Relaxed structures: Cd4Sn5GeO16

One point defect at a time was put into Cd4Sn5GeO16: O vacancy (site 2 of 8); O vacancy (site 4 of 8). The perfect cell has 52 atoms. Its lattice was held, and the atoms relaxed.

Cd4Sn5GeO16 (P-1), relaxed in HSE06:
{"group": "P-1", "cell": {"a": 6.287, "b": 6.371, "c": 9.394, "alpha": 80.62, "beta": 82.0, "gamma": 75.72}, "sites": [["Cd", "2i", 0.1857, 0.6042, 0.3821], ["Cd", "2i", 0.192, 0.1031, 0.3865], ["Ge", "1c", 0, 0.5, 0], ["O", "2i", 0.0188, 0.5442, 0.7937], ["O", "2i", 0.0281, 0.0467, 0.7807], ["O", "2i", 0.1839, 0.8125, 0.5482], ["O", "2i", 0.1884, 0.3176, 0.5483], ["O", "2i", 0.2086, 0.6915, 0.9696], ["O", "2i", 0.2098, 0.2209, 0.9703], ["O", "2i", 0.4813, 0.9471, 0.7331], ["O", "2i", 0.4844, 0.4479, 0.7291], ["Sn", "1a", 0, 0, 0], ["Sn", "2i", 0.2761, 0.7411, 0.7468], ["Sn", "2i", 0.2777, 0.2461, 0.7476]]}

Cd4Sn5GeO16 (P-1), relaxed in PBEsol:
{"group": "P-1", "cell": {"a": 6.214, "b": 6.379, "c": 9.429, "alpha": 80.64, "beta": 82.81, "gamma": 75.53}, "sites": [["Cd", "2i", 0.1838, 0.6043, 0.3834], ["Cd", "2i", 0.1908, 0.1033, 0.3877], ["Ge", "1c", 0, 0.5, 0], ["O", "2i", 0.0185, 0.5447, 0.7922], ["O", "2i", 0.0278, 0.0471, 0.7796], ["O", "2i", 0.1858, 0.812, 0.5485], ["O", "2i", 0.191, 0.3169, 0.5487], ["O", "2i", 0.214, 0.6891, 0.9726], ["O", "2i", 0.2153, 0.2192, 0.9733], ["O", "2i", 0.4903, 0.9435, 0.7385], ["O", "2i", 0.4936, 0.4444, 0.7346], ["Sn", "1a", 0, 0, 0], ["Sn", "2i", 0.2798, 0.7396, 0.749], ["Sn", "2i", 0.2817, 0.2446, 0.7499]]}

Cd4Sn5GeO16 (P-1), relaxed in r2SCAN:
{"group": "P-1", "cell": {"a": 6.268, "b": 6.376, "c": 9.303, "alpha": 80.4, "beta": 83.04, "gamma": 75.55}, "sites": [["Cd", "2i", 0.1815, 0.6069, 0.379], ["Cd", "2i", 0.1872, 0.1064, 0.3826], ["Ge", "1c", 0, 0.5, 0], ["O", "2i", 0.0193, 0.5457, 0.7912], ["O", "2i", 0.0294, 0.0474, 0.7781], ["O", "2i", 0.1907, 0.812, 0.5461], ["O", "2i", 0.1949, 0.3168, 0.5463], ["O", "2i", 0.2107, 0.6894, 0.9734], ["O", "2i", 0.2118, 0.2197, 0.9739], ["O", "2i", 0.4882, 0.9435, 0.7401], ["O", "2i", 0.4914, 0.4442, 0.736], ["Sn", "1a", 0, 0, 0], ["Sn", "2i", 0.283, 0.7392, 0.7484], ["Sn", "2i", 0.2844, 0.2442, 0.7491]]}

A neutral O vacancy (site 4 of 8) in Cd4Sn5GeO16 (P-1), 52-atom cell, relaxed in HSE06:
51
Lattice="-4.799 6.1089 0.108 7.9424 6.065 0.069 4.8081 -0.8346 -9.2466" pbc="T T T"
O 8.159 4.12 -8.978
O 1.754 3.998 -8.873
O 4.706 4.047 -8.917
O 6.429 9.871 -8.821
O 9.722 5.203 -7.332
O 6.461 5.286 -7.254
O 3.221 5.358 -7.263
O 0.016 5.213 -7.121
Sn 4.811 3.829 -6.877
Sn 8.027 3.83 -6.902
Sn 1.688 3.838 -6.795
O 3.241 2.57 -6.699
O 6.426 2.588 -6.739
Sn 6.422 9.788 -6.701
O 4.769 8.618 -6.625
O 8.044 8.591 -6.637
Cd 3.12 0.591 -5.783
Cd 4.638 6.777 -5.516
Cd 7.887 6.76 -5.506
Cd 1.596 6.854 -5.44
O 8.02 4.536 -5.049
O 1.648 4.598 -4.978
O 4.738 4.579 -5.045
O 6.347 10.497 -4.866
O 1.606 0.772 -4.181
O -0.133 6.939 -4.178
O 6.273 6.835 -4.043
O 3.166 6.934 -3.869
Cd 6.369 4.581 -3.587
Cd 0.018 4.598 -3.468
Cd 3.194 4.707 -3.392
Cd 4.777 10.714 -3.341
O 3.112 2.742 -2.487
O -0.062 2.672 -2.397
O 1.425 8.842 -2.412
Sn 1.56 1.478 -2.328
Sn -0.137 7.552 -2.307
Sn 6.281 7.521 -2.188
O 4.737 8.821 -2.245
O 1.26 5.876 -2.056
O 7.946 6.013 -1.955
Sn 3.068 7.676 -1.999
O -1.706 6.054 -1.831
O 4.79 5.97 -1.741
O 1.679 1.258 -0.257
O -0.18 7.386 -0.223
Sn 1.534 6.147 -0.053
O 6.302 7.183 -0.132
Ge 5.034 5.749 0.048
Sn -4.703 6.053 0.104
Ge -1.606 6.132 0.083
